Relaxed structures: RuIrCo

One point defect at a time was put into RuIrCo: Ru-on-Co antisite; Ru vacancy; Ir vacancy. The perfect cell has 27 atoms. Its lattice was held, and the atoms relaxed.

RuIrCo (P3m1), spin-polarized, relaxed in LDA (VASP):
{"group": "P3m1", "cell": {"a": 2.629, "c": 6.265}, "sites": [["Co", "1b", "1/3", "2/3", 0.3374], ["Ir", "1a", 0, 0, 0.0069], ["Ru", "1c", "2/3", "1/3", 0.6557]]}

A neutral Ru-on-Co antisite in RuIrCo (P3m1), 27-atom cell, spin-polarized, relaxed in LDA (VASP):
{"group": "R3m", "cell": {"a": 7.888, "c": 18.796}, "sites": [["Co", "3a", 0, 0, 0.5565], ["Co", "3a", 0, 0, 0.8906], ["Co", "18c", 0.0027, 0.3353, 0.8903], ["Ir", "9b", 0.221, 0.4421, 0.7783], ["Ir", "9b", 0.2217, 0.1108, 0.781], ["Ir", "9b", 0.2221, 0.111, 0.4468], ["Ru", "3a", 0, 0, 0.2241], ["Ru", "9b", 0.108, 0.554, 0.9981], ["Ru", "9b", 0.1104, 0.2209, 0.662], ["Ru", "9b", 0.111, 0.222, 0.9962]]}

A neutral Ru vacancy in RuIrCo (P3m1), 27-atom cell, spin-polarized, relaxed in LDA (VASP):
{"group": "R3m", "cell": {"a": 7.888, "c": 18.796}, "sites": [["Co", "9b", 0.2179, 0.4358, 0.3332], ["Co", "9b", 0.2193, 0.4385, 0.0017], ["Co", "9b", 0.222, 0.4441, 0.67], ["Ir", "9b", 0.1091, 0.2181, 0.2226], ["Ir", "9b", 0.1102, 0.5551, 0.2252], ["Ir", "9b", 0.1104, 0.5552, 0.5583], ["Ru", "3a", 0, 0, 0.4421], ["Ru", "3a", 0, 0, 0.7717], ["Ru", "18c", 0.0031, 0.3338, 0.4409]]}

A neutral Ir vacancy in RuIrCo (P3m1), 27-atom cell, spin-polarized, relaxed in LDA (VASP):
{"group": "R3m", "cell": {"a": 7.888, "c": 18.796}, "sites": [["Co", "9b", 0.1028, 0.5514, 0.1139], ["Co", "9b", 0.1047, 0.5523, 0.4451], ["Co", "9b", 0.1109, 0.5555, 0.7775], ["Ir", "3a", 0, 0, 0.338], ["Ir", "3a", 0, 0, 0.6677], ["Ir", "18c", 0.0001, 0.3311, 0.0023], ["Ru", "9b", 0.218, 0.109, 0.8861], ["Ru", "9b", 0.2217, 0.4434, 0.2177], ["Ru", "9b", 0.2221, 0.1111, 0.2191]]}
